Relaxed structures: Ta2O5

The amount of Cl in Ta2O5 was varied, by putting it in place of one O atom (site 1 of 3) in cells of 28, 14 and 7 atoms. In each cell the atoms and the lattice relaxed.

Cl substituting for O (site 1 of 3) in Ta2O5 (Cmmm), 5% Cl, spin-polarized, relaxed in r2SCAN (VASP):
28
Lattice="0 -7.7873 0 -2.0942 -3.8937 6.609 -7.663 3.8937 0.3314" pbc="T T T"
O -0.901 -7.861 0.864
O -0.901 -3.82 0.864
O -4.745 -3.909 1.099
O -4.745 0.015 1.099
O -2.822 -1.947 1.293
Ta -2.793 -3.875 1.525
Ta -2.793 -0.019 1.525
O -2.712 -5.841 1.603
O -6.655 -1.947 1.613
Ta -6.65 -3.902 1.703
Ta -6.65 0.008 1.703
O -6.601 1.947 1.693
O -2.705 -8.043 3.403
O -2.705 -3.638 3.403
O -6.734 -3.881 3.6
O -6.734 -0.013 3.6
Cl -4.019 -5.84 4.377
Ta -3.063 -7.899 5.299
Ta -3.063 -3.782 5.299
O -3.105 -9.734 5.496
Ta -6.896 -7.8 5.502
O -7.014 -5.841 5.545
Ta -6.896 -3.881 5.502
O -7.013 -1.947 5.503
O -4.993 -7.916 5.946
O -4.993 -3.765 5.946
O -8.85 -3.789 6.081
O -8.85 -0.104 6.081

Cl substituting for O (site 1 of 3) in Ta2O5 (Cmmm), 5% Cl, spin-polarized, relaxed in PBEsol (VASP) (doubtful):
28
Lattice="0 -7.7986 0 -2.0634 -3.8993 6.5758 -7.6717 3.8993 0.2913" pbc="T T T"
O -0.908 -7.874 0.828
O -0.908 -3.824 0.828
O -4.752 -3.916 1.072
O -4.752 0.017 1.072
O -2.832 -1.95 1.31
Ta -2.805 -3.885 1.49
Ta -2.805 -0.015 1.49
O -2.736 -5.849 1.609
O -6.686 -1.95 1.567
O -6.632 1.95 1.646
Ta -6.654 -3.907 1.654
Ta -6.654 0.008 1.654
O -2.705 -8.027 3.387
O -2.705 -3.671 3.387
O -6.716 -3.887 3.55
O -6.716 -0.012 3.55
Cl -3.979 -5.849 4.429
Ta -3.019 -7.911 5.274
Ta -3.019 -3.787 5.274
O -3.079 -9.748 5.406
Ta -6.862 -7.813 5.45
O -6.96 -5.849 5.496
Ta -6.862 -3.885 5.45
O -6.982 -1.95 5.455
O -4.958 -7.941 5.901
O -4.958 -3.757 5.901
O -8.824 -3.8 6.003
O -8.824 -0.099 6.003

Cl substituting for O (site 1 of 3) in Ta2O5 (Cmmm), 10% Cl, relaxed in r2SCAN (VASP):
14
Lattice="-3.8091 4.2237 0.0204 -3.8076 -4.2236 -0.0237 -1.8013 0.0359 6.4656" pbc="T T T"
O -4.78 -0.047 0.871
O -0.972 0.033 0.881
O -2.912 2.089 1.201
Ta -6.68 0.246 1.398
Ta -2.886 0.305 1.361
O -2.85 -2.182 1.491
O -6.662 -0.243 3.243
O -2.877 0.252 3.254
Cl -6.277 2.101 4.787
Ta -6.593 -0.273 5.154
Ta -2.784 0.218 5.16
O -6.71 -2.132 5.284
O -4.67 -0.154 5.669
O -8.471 0.154 5.663

Cl substituting for O (site 1 of 3) in Ta2O5 (Cmmm), 10% Cl, relaxed in PBEsol (VASP):
14
Lattice="-3.8105 4.1751 0.0107 -3.8102 -4.1759 -0.0263 -1.7918 0.0299 6.4476" pbc="T T T"
O -4.789 -0.034 0.853
O -0.973 0.014 0.872
O -2.903 2.069 1.195
Ta -6.689 0.228 1.377
Ta -2.889 0.267 1.351
O -2.87 -2.135 1.489
O -6.667 -0.233 3.227
O -2.888 0.236 3.245
Cl -6.166 2.075 4.762
Ta -6.591 -0.254 5.138
Ta -2.782 0.202 5.149
O -6.755 -2.108 5.27
O -4.66 -0.205 5.649
O -8.464 0.196 5.627

Cl substituting for O (site 1 of 3) in Ta2O5 (Cmmm), 20% Cl, relaxed in r2SCAN (VASP):
7
Lattice="3.811 0 -0.0297 0 4.7347 0.0051 1.9558 0.008 6.4399" pbc="T T T"
O 2.882 4.722 0.853
Ta 0.98 0.374 1.331
O 0.981 2.128 1.336
O 0.995 4.689 3.185
Cl 4.82 2.302 4.985
Ta 4.821 4.661 5.071
O 2.92 4.68 5.624

Cl substituting for O (site 1 of 3) in Ta2O5 (Cmmm), 20% Cl, relaxed in PBEsol (VASP):
7
Lattice="3.8144 0 -0.0297 0.0001 4.6964 0.0078 1.9573 0.0116 6.4176" pbc="T T T"
O 2.885 4.675 0.853
Ta 0.981 0.36 1.318
O 0.981 2.121 1.316
O 0.996 4.659 3.18
Cl 4.824 2.29 4.984
Ta 4.825 4.632 5.066
O 2.922 4.64 5.605
